Relaxed structures: HfN

In HfN, every Hf atom was replaced by Sc, Ti, Zr or Nb. Each began in the structure of HfN, and the atoms and the lattice relaxed within its symmetry.

ScN (Fm-3m), held on the lattice of HfN, relaxed in AM05 (VASP):
{"group": "Fm-3m", "cell": {"a": 4.485}, "sites": [["N", "4b", 0, 0, 0.5], ["Sc", "4a", 0, 0, 0]]}

ScN (Fm-3m), held on the lattice of HfN, relaxed in r2SCAN (VASP):
{"group": "Fm-3m", "cell": {"a": 4.512}, "sites": [["N", "4b", 0, 0, 0.5], ["Sc", "4a", 0, 0, 0]]}

ScN (Fm-3m), held on the lattice of HfN, relaxed in PBE (CP2K):
{"group": "Fm-3m", "cell": {"a": 4.523}, "sites": [["N", "4b", 0, 0, 0.5], ["Sc", "4a", 0, 0, 0]]}
